Relaxed structures: Na4H12N8C8O11F

A second F atom was put on O sites at different distances from the first, in F-doped NaH3N2C2O3. All runs used one cell of 44 atoms, in which the atoms and the lattice relaxed.

Na4H12N8C8O11F (Cm), spin-polarized, relaxed in PBEsol:
{"group": "Cm", "cell": {"a": 10.222, "b": 12.914, "c": 7.458, "beta": 112.22}, "sites": [["C", "2a", 0.2651, 0, 0.5618], ["C", "2a", 0.2762, 0.5, 0.5488], ["C", "2a", 0.2834, 0, 0.383], ["C", "2a", 0.3127, 0.5, 0.3814], ["C", "4b", 0.4597, 0.2488, 0.617], ["C", "4b", 0.4812, 0.2553, 0.4406], ["F", "2a", 0.4992, 0, 0.2028], ["H", "2a", 0.069, 0.5, 0.8553], ["H", "2a", 0.0736, 0, 0.8719], ["H", "2a", 0.159, 0, 0.5659], ["H", "2a", 0.1649, 0.5, 0.5313], ["H", "2a", 0.3863, 0, 0.3689], ["H", "2a", 0.4235, 0.5, 0.394], ["H", "4b", 0.0883, 0.2408, 0.4407], ["H", "4b", 0.1769, 0.2544, 0.1384], ["H", "4b", 0.3547, 0.2448, 0.6219], ["N", "2a", 0.174, 0, 0.2149], ["N", "2a", 0.216, 0.5, 0.2103], ["N", "2a", 0.3674, 0, 0.7318], ["N", "2a", 0.371, 0.5, 0.7237], ["N", "4b", 0.0664, 0.2523, 0.7882], ["N", "4b", 0.3798, 0.2571, 0.2695], ["Na", "4b", 0.3729, 0.1221, 0.0122], ["Na", "4b", 0.3809, 0.3697, 0.9918], ["O", "2a", 0.0059, 0, 0.7277], ["O", "2a", 0.044, 0, 0.1959], ["O", "2a", 0.1996, 0, 0.0556], ["O", "2a", 0.2269, 0.5, 0.0491], ["O", "2a", 0.4991, 0, 0.7192], ["O", "4b", 0.0367, 0.2563, 0.9447], ["O", "4b", 0.1965, 0.2493, 0.8109], ["O", "4b", 0.2476, 0.2505, 0.2776]]}

Na2H6N4C4O5F (Cm), close pair, relaxed in PBEsol:
{"group": "Cm", "cell": {"a": 10.389, "b": 12.934, "c": 7.521, "beta": 113.45}, "sites": [["C", "2a", 0.2502, 0, 0.4392], ["C", "2a", 0.2722, 0.5, 0.5263], ["C", "2a", 0.2896, 0, 0.6449], ["C", "2a", 0.2929, 0.5, 0.348], ["C", "4b", 0.457, 0.2493, 0.6093], ["C", "4b", 0.4789, 0.2579, 0.4358], ["F", "2a", 0.2163, 0, 0.9785], ["F", "2a", 0.4574, 0, 0.2976], ["H", "2a", 0.0854, 0, 0.8365], ["H", "2a", 0.1296, 0.5, 0.8896], ["H", "2a", 0.1659, 0.5, 0.5228], ["H", "2a", 0.2042, 0, 0.6947], ["H", "2a", 0.3962, 0, 0.3675], ["H", "2a", 0.4007, 0.5, 0.3564], ["H", "4b", 0.0853, 0.2344, 0.4407], ["H", "4b", 0.1767, 0.2491, 0.1274], ["H", "4b", 0.3527, 0.2441, 0.61], ["N", "2a", 0.1427, 0, 0.2996], ["N", "2a", 0.1875, 0.5, 0.1815], ["N", "2a", 0.3738, 0.5, 0.6983], ["N", "2a", 0.416, 0, 0.7772], ["N", "4b", 0.0627, 0.2504, 0.7828], ["N", "4b", 0.3788, 0.2571, 0.2624], ["Na", "4b", 0.3673, 0.368, 0.9658], ["Na", "4b", 0.3806, 0.1202, 0.0243], ["O", "2a", 0.0036, 0, 0.6948], ["O", "2a", 0.022, 0.5, 0.7246], ["O", "2a", 0.0393, 0, 0.1527], ["O", "2a", 0.2284, 0.5, 0.0292], ["O", "4b", 0.0334, 0.2542, 0.9368], ["O", "4b", 0.1914, 0.2462, 0.8083], ["O", "4b", 0.2485, 0.2433, 0.2665]]}

Na2H6N4C4O5F (Cm), middle pair, relaxed in PBEsol:
{"group": "Cm", "cell": {"a": 10.681, "b": 12.936, "c": 7.437, "beta": 114.27}, "sites": [["C", "2a", 0.2445, 0, 0.558], ["C", "2a", 0.2628, 0, 0.3817], ["C", "2a", 0.2671, 0.5, 0.5043], ["C", "2a", 0.2943, 0.5, 0.3295], ["C", "4b", 0.4725, 0.2497, 0.6294], ["C", "4b", 0.4911, 0.2614, 0.4529], ["F", "2a", 0.4732, 0, 0.7206], ["F", "2a", 0.4746, 0, 0.2702], ["H", "2a", 0.0558, 0, 0.8426], ["H", "2a", 0.1376, 0.5, 0.8909], ["H", "2a", 0.1417, 0, 0.5599], ["H", "2a", 0.1579, 0.5, 0.48], ["H", "2a", 0.3636, 0, 0.3705], ["H", "2a", 0.4001, 0.5, 0.3404], ["H", "4b", 0.0938, 0.2298, 0.4558], ["H", "4b", 0.1907, 0.2539, 0.1487], ["H", "4b", 0.3709, 0.2417, 0.6285], ["N", "2a", 0.1556, 0, 0.2059], ["N", "2a", 0.1898, 0.5, 0.1618], ["N", "2a", 0.3405, 0, 0.736], ["N", "2a", 0.3607, 0.5, 0.6835], ["N", "4b", 0.0763, 0.2498, 0.8062], ["N", "4b", 0.3895, 0.2628, 0.2787], ["Na", "4b", 0.382, 0.3666, 0.9826], ["Na", "4b", 0.3921, 0.1189, 0.0492], ["O", "2a", 0.03, 0, 0.1821], ["O", "2a", 0.1799, 0, 0.0497], ["O", "2a", 0.2287, 0.5, 0.0035], ["O", "2a", 0.4929, 0.5, 0.6956], ["O", "4b", 0.0481, 0.2559, 0.9619], ["O", "4b", 0.2023, 0.2432, 0.8343], ["O", "4b", 0.265, 0.2486, 0.2885]]}

NaH3N2C2O3 (Cm), relaxed in PBEsol:
{"group": "Cm", "cell": {"a": 9.962, "b": 12.877, "c": 7.47, "beta": 111.92}, "sites": [["C", "2a", 0.4558, 0.5, 0.6135], ["C", "2a", 0.4558, 0, 0.6135], ["C", "2a", 0.4806, 0.5, 0.4389], ["C", "2a", 0.4806, 0, 0.4389], ["C", "4b", 0.2694, 0.2501, 0.5611], ["C", "4b", 0.2942, 0.25, 0.3865], ["H", "2a", 0.0911, 0, 0.4406], ["H", "2a", 0.0911, 0.5, 0.4406], ["H", "2a", 0.1717, 0.5, 0.1329], ["H", "2a", 0.1717, 0, 0.1329], ["H", "2a", 0.3478, 0.5, 0.6181], ["H", "2a", 0.3478, 0, 0.6181], ["H", "4b", 0.0783, 0.25, 0.8671], ["H", "4b", 0.1589, 0.2502, 0.5594], ["H", "4b", 0.4022, 0.25, 0.3819], ["N", "2a", 0.064, 0, 0.7843], ["N", "2a", 0.064, 0.5, 0.7843], ["N", "2a", 0.3789, 0.5, 0.2673], ["N", "2a", 0.3789, 0, 0.2674], ["N", "4b", 0.186, 0.25, 0.2157], ["N", "4b", 0.3711, 0.25, 0.7327], ["Na", "4b", 0.375, 0.125, 0], ["Na", "4b", 0.375, 0.375, 0], ["O", "2a", 0.0325, 0.5, 0.9399], ["O", "2a", 0.0325, 0, 0.9399], ["O", "2a", 0.1975, 0, 0.8075], ["O", "2a", 0.1975, 0.5, 0.8076], ["O", "2a", 0.2422, 0.5, 0.2729], ["O", "2a", 0.2422, 0, 0.2729], ["O", "4b", 0.0078, 0.2501, 0.7271], ["O", "4b", 0.0525, 0.2501, 0.1924], ["O", "4b", 0.2175, 0.25, 0.0601]]}
